Relaxed structures: PtTe2

In PtTe2, one Te atom in 18 was replaced by Se, I or Bi. All runs used one cell of 27 atoms, in which the atoms and the lattice relaxed.

Se substituting for Te in PtTe2 (P-3m1), 1 in 18, relaxed in r2SCAN+D3(BJ) (VASP):
{"group": "R3m", "cell": {"a": 12.064, "c": 15.839}, "sites": [["Pt", "9b", 0.2195, 0.1098, 0.112], ["Pt", "9b", 0.2221, 0.4442, 0.111], ["Pt", "9b", 0.2221, 0.4442, 0.4428], ["Se", "3a", 0, 0, 0.0349], ["Te", "3a", 0, 0, 0.3578], ["Te", "3a", 0, 0, 0.6901], ["Te", "9b", 0.1103, 0.5552, 0.8653], ["Te", "9b", 0.1104, 0.5552, 0.5287], ["Te", "9b", 0.1106, 0.5553, 0.1967], ["Te", "18c", 0.0002, 0.3315, 0.0246]]}

Se substituting for Te in PtTe2 (P-3m1), 1 in 18, relaxed in PBE+D3(BJ) (VASP):
{"group": "R3m", "cell": {"a": 12.109, "c": 15.259}, "sites": [["Pt", "9b", 0.2197, 0.1099, 0.1111], ["Pt", "9b", 0.2221, 0.4443, 0.1111], ["Pt", "9b", 0.2221, 0.4443, 0.4435], ["Se", "3a", 0, 0, 0.0301], ["Te", "3a", 0, 0, 0.3551], ["Te", "3a", 0, 0, 0.688], ["Te", "9b", 0.1103, 0.5551, 0.5326], ["Te", "9b", 0.1106, 0.5553, 0.2001], ["Te", "9b", 0.1109, 0.5554, 0.8674], ["Te", "18c", 0.0001, 0.332, 0.0216]]}
